Relaxed structures: TiMoGe4

Films of TiMoGe4 with (110) faces were cut to different thicknesses. Each has the bulk's composition, and bare surfaces. Indices refer to the conventional cell of the ordered crystal (F222). The in-plane lattice was held at the bulk's, and all atoms relaxed.

The (110) surface of TiMoGe4 (F222), 6.4 Å film, relaxed in r2SCAN:
18
Lattice="8.7312 0 0 0 4.9877 0 0 0 18.6327" pbc="T T F"
Ge 4.22 2.384 6.252
Ge 6.655 4.936 6.284
Ge 8.322 1.303 7.625
Ge 2.595 3.779 7.686
Ge 4.523 0.366 7.798
Ge 6.41 2.876 7.791
Mo 2.026 1.289 8.33
Ti 0.178 3.842 8.34
Mo 6.519 0.045 9.316
Ti 4.387 2.538 9.316
Ti 0.178 1.234 10.292
Mo 2.026 3.788 10.302
Ge 6.41 2.201 10.841
Ge 4.523 4.711 10.835
Ge 2.595 1.298 10.947
Ge 8.322 3.774 11.008
Ge 6.655 0.141 12.348
Ge 4.22 2.693 12.381

The (110) surface of TiMoGe4 (F222), 6.4 Å film, relaxed in PBEsol:
18
Lattice="8.7315 0 0 0 4.9237 0 0 0 18.6327" pbc="T T F"
Ge 4.258 2.34 6.282
Ge 6.618 4.842 6.323
Ge 8.365 1.249 7.605
Ge 2.559 3.702 7.662
Ge 4.501 0.306 7.851
Ge 6.426 2.756 7.868
Mo 2.041 1.259 8.345
Ti 0.168 3.765 8.366
Mo 6.529 0.044 9.316
Ti 4.364 2.506 9.316
Ti 0.168 1.247 10.267
Mo 2.041 3.753 10.288
Ge 6.426 2.256 10.765
Ge 4.501 4.705 10.782
Ge 2.559 1.31 10.971
Ge 8.365 3.763 11.027
Ge 6.618 0.169 12.309
Ge 4.258 2.672 12.351

The (110) surface of TiMoGe4 (F222), 8.5 Å film, relaxed in r2SCAN:
24
Lattice="8.7312 0 0 0 4.9877 0 0 0 20.7519" pbc="T T F"
Ge 6.794 0.312 6.387
Ge 3.92 2.983 6.44
Ti 0.017 3.908 7.323
Ge 4.586 0.292 7.591
Mo 2.323 1.454 7.634
Ge 6.364 2.89 7.6
Ge 8.55 1.411 8.205
Ge 2.221 3.955 8.568
Mo 6.614 0.032 9.321
Ti 4.339 2.515 9.259
Ge 0.054 3.784 10.029
Ge 2.24 1.32 10.19
Ge 6.606 2.532 10.562
Ge 4.419 0.068 10.723
Mo 2.248 3.82 11.431
Ti 8.705 1.337 11.493
Ge 6.587 4.884 12.184
Ge 4.185 2.441 12.547
Mo 6.688 2.398 13.118
Ge 1.998 0.962 13.152
Ge 0.221 3.56 13.161
Ti 4.383 4.932 13.429
Ge 8.286 0.869 14.312
Ge 2.428 3.54 14.365

The (110) surface of TiMoGe4 (F222), 8.5 Å film, relaxed in PBEsol:
24
Lattice="8.7315 0 0 0 4.9237 0 0 0 20.7519" pbc="T T F"
Ge 4.004 2.861 6.447
Ge 6.787 0.305 6.462
Ti 0.021 3.817 7.317
Mo 2.291 1.405 7.577
Ge 4.55 0.242 7.676
Ge 6.393 2.763 7.679
Ge 8.6 1.367 8.329
Ge 2.23 3.87 8.529
Mo 6.586 0.048 9.325
Ti 4.336 2.496 9.283
Ge 0.033 3.726 10.019
Ge 2.193 1.304 10.136
Ge 6.559 2.498 10.616
Ge 4.398 0.076 10.733
Mo 2.22 3.755 11.427
Ti 8.702 1.307 11.469
Ge 6.596 4.856 12.223
Ge 4.234 2.436 12.423
Ge 2.027 1.04 13.073
Ge 0.184 3.561 13.076
Mo 6.657 2.397 13.175
Ti 4.386 4.91 13.435
Ge 8.37 0.942 14.305
Ge 2.421 3.498 14.29
